Computed properties of Sr2Cu2SiGe3 (Amm2)

Sr2Cu2SiGe3 was built from SrPdSi2 (Cmcm) by replacing Pd by Cu, then replacing 75% of the Si by Ge in an ordered pattern.

The geometry is from r2SCAN (our DFT code, 500 eV cutoff) under symmetry constraints. Values from PBEsol (our DFT code) and the machine-learned potential PET-OMAD-S follow a separate relaxation.

Computing times, on virtual CPUs of a shared AMD EPYC server
Method | k-points | One run
r2SCAN (our DFT code) | 8×9×4 | 2.7 min on 1 CPU
r2SCAN (VASP) | 8×9×4 | not given
PBEsol (our DFT code) | 8×9×4 | 93 s on 1 CPU
LAK (VASP) | 8×9×4 | not given
OFR2 (VASP) | 8×9×4 | not given
HISS (our DFT code) | 7×7×3 | 1.7 min on 4 CPUs
HSE06 (our DFT code) | 7×7×3 | 95 s on 4 CPUs
PET-OMAD-S | n/a | under 1 s on 1 CPU
One run is the wall time to compute the 8-atom cell from scratch, at fixed geometry with those k-points, plus any analysis of its bands, orbitals and charges, which differs between methods.

The density of states is a broadened average over interpolated bands, and can be 20% or more from the value at the Fermi level itself.

Formation energy (eV/atom): r2SCAN gives −0.434, PBEsol gives −0.446, PET-OMAD-S gives −0.449
Volume per atom (Å³): r2SCAN gives 20.34, PBEsol gives 19.78, PET-OMAD-S gives 19.69
Bulk modulus (GPa): PBEsol gives 72, PET-OMAD-S gives 66
Density of states at E_F (states/eV per atom): r2SCAN gives 0.32, PBEsol gives 0.34
Shear modulus (GPa): PBEsol gives 43, PET-OMAD-S gives 40
Debye temperature from elasticity (K): PBEsol gives 334, PET-OMAD-S gives 323
Highest phonon at Γ (cm⁻¹): PBEsol gives 354, PET-OMAD-S gives 338

It has no band gap in r2SCAN. It has none in HISS or HSE06 either.

At 0 K, PBEsol finds no imaginary vibration at the zone centre.

data_Sr2Cu2SiGe3
_symmetry_space_group_name_H-M 'Amm2'
_symmetry_Int_Tables_number 38
_cell_length_a 4.103
_cell_length_b 4.465
_cell_length_c 17.767
_cell_angle_alpha 90
_cell_angle_beta 90
_cell_angle_gamma 90
loop_
_atom_site_label
_atom_site_fract_x
_atom_site_fract_y
_atom_site_fract_z
Si1 0.5 0 0.4604
Ge1 0 0 0.5373
Ge2 0.5 0 0.7516
Ge3 0 0 0.2488
Sr1 0.5 0 0.1058
Sr2 0 0 0.8933
Cu1 0.5 0 0.3276
Cu2 0 0 0.6752